Crystal record: Pd4Fe7PtCo4Ni4 (I4mm)

This crystal was derived from MnFe2CoNi (P4mm; itself made from Fe3Ni2 by substitution) by replacing Mn by Pd, then replacing 12.5% of the Fe by Pt in an ordered pattern.

The DFT code relaxed the cell in PBEsol, with the DFT code's soft PAW datasets, plane waves to 420 eV, Gaussian smearing of 0.1 eV. That geometry also served for r2SCAN. A copy was also relaxed with the machine-learned potential PET-OMat-S.

Computing times, on virtual CPUs of a shared Intel Xeon server
Method | k-points | One run
PBEsol | 9×9×9 | 6 min on 8 CPUs
r2SCAN | 9×9×9 | 2.5 min on 12 CPUs
PET-OMat-S | n/a | under 1 s on 1 CPU
One run is the wall time to compute the 20-atom cell from scratch, at fixed geometry with those k-points, plus any analysis of its bands, orbitals and charges, which differs between methods.

The spins were started parallel, and another order may lie lower.

Tetragonal, I4mm (No. 107), with a = 3.951 Å, c = 30.654 Å
Pd 2a (0, 0, 0.4387), 2a (0, 0, 0.9389), 4b (0, 1/2, 0.0021)
Pt 2a (0, 0, 0.0618)
Fe 2a (0, 0, 0.5596), 2a (0, 0, 0.1579), 2a (0, 0, 0.6589), 2a (0, 0, 0.2500), 2a (0, 0, 0.7501), 2a (0, 0, 0.3420), 2a (0, 0, 0.8418)
Co 4b (0, 1/2, 0.2039), 4b (0, 1/2, 0.2958)
Ni 4b (0, 1/2, 0.1144), 4b (0, 1/2, 0.3840)

At 0 K, PET-OMat-S finds it unstable, with imaginary vibration in a supercell of 80 atoms (down to 29i cm⁻¹). Its PBEsol energy of mixing from PdFe2CoNi and PdPt2CoNi in the P4mm structure is −18 meV/atom.

Property | Method and value
Formation energy (eV/atom) | PBEsol gives −0.026, PET-OMat-S gives −0.052
Spin moment per atom (μB) | PBEsol gives 1.53, r2SCAN gives 1.62
Volume per atom (Å³) | PBEsol gives 11.96, PET-OMat-S gives 12.47
Bulk modulus (GPa) | PET-OMat-S gives 168

It has no band gap in PBEsol, and the states at the Fermi level are mainly Fe d and Ni d.